Relaxed structures: MgZn2O3

The amount of In in MgZn2O3 was varied, by putting it in place of one Zn atom (site 1 of 4) in cells of 36, 24 and 12 atoms. In each cell the atoms and the lattice relaxed.

In substituting for Zn (site 1 of 4) in MgZn2O3 (Cm), 8.33% In, relaxed in PBEsol:
36
Lattice="-1.9165 0 7.4472 5.9382 -4.9193 0.0286 5.9382 4.9193 0.0286" pbc="T T T"
Zn 3.2 -0.036 0.449
In 9.178 -1.64 0.454
Zn 9.138 1.676 0.478
Mg 6.374 -3.302 0.869
Mg 6.374 0.022 0.869
Mg 6.494 3.28 0.858
O 7.315 -1.64 1.42
O 1.452 0.019 1.367
O 7.39 1.62 1.396
O 4.636 -3.278 1.801
O 4.636 -0.001 1.801
O 4.758 3.28 1.855
Zn 4.5 -1.64 2.917
Zn 4.531 1.61 2.939
Zn 10.469 0.03 2.967
Zn 1.777 -0.002 3.317
Zn 7.715 1.642 3.346
Zn 7.699 -1.64 3.391
O 2.766 1.643 3.834
O 2.755 -1.64 3.861
O 8.704 -0.003 3.863
O 5.94 -1.64 4.301
O 0.016 -0.007 4.278
O 5.954 1.647 4.306
Zn 5.839 -3.288 5.395
Zn 5.839 0.008 5.395
Zn 5.858 3.28 5.427
Mg 3.132 -1.64 5.804
Mg 9.127 0.024 5.786
Mg 3.189 1.616 5.758
O 4.113 -3.267 6.369
O 4.113 -0.012 6.369
O 4.076 3.28 6.381
O 7.347 0.081 6.713
O 1.409 1.559 6.684
O 1.369 -1.64 6.751

In substituting for Zn (site 1 of 4) in MgZn2O3 (Cm), 12.5% In, relaxed in PBEsol:
24
Lattice="-5.9662 1.6445 -0.0276 0.0013 6.5829 0.0009 1.926 -3.2921 -7.4711" pbc="T T T"
In -0.786 -1.658 -7.074
Zn -0.834 1.65 -7.038
Mg -3.6 3.268 -6.661
Mg -3.537 0.025 -6.647
O -2.586 1.66 -6.124
O -2.653 4.925 -6.097
O 0.62 1.637 -5.702
O 0.718 -1.638 -5.613
Zn 0.5 3.254 -4.562
Zn 0.501 0.036 -4.539
Zn -2.262 1.651 -4.165
Zn -2.269 4.932 -4.124
O -1.271 0 -3.646
O -1.261 3.291 -3.648
O -4.025 1.657 -3.197
O -4.041 4.922 -3.217
Zn -4.155 3.303 -2.097
Zn -4.123 6.568 -2.126
Mg -0.83 -0.022 -1.719
Mg -0.848 3.315 -1.719
O 0.05 1.65 -1.088
O 0.115 4.933 -1.119
O -2.638 3.369 -0.793
O -2.616 6.498 -0.808

In substituting for Zn (site 1 of 4) in MgZn2O3 (Cm), 25% In, relaxed in PBEsol:
12
Lattice="0 -3.3134 0 -6.0718 1.6567 -0.0116 1.9815 0 -7.5387" pbc="T T T"
In -0.823 -1.657 -7.103
Mg -3.645 0 -6.687
O -2.724 -1.657 -6.112
O 0.735 -1.657 -5.646
Zn 0.515 0 -4.569
Zn -2.314 -1.657 -4.144
O -1.276 0 -3.686
O -4.105 -1.657 -3.222
Zn -4.212 0 -2.138
Mg -0.799 0 -1.762
O 0.116 -1.657 -1.119
O -2.628 0 -0.914
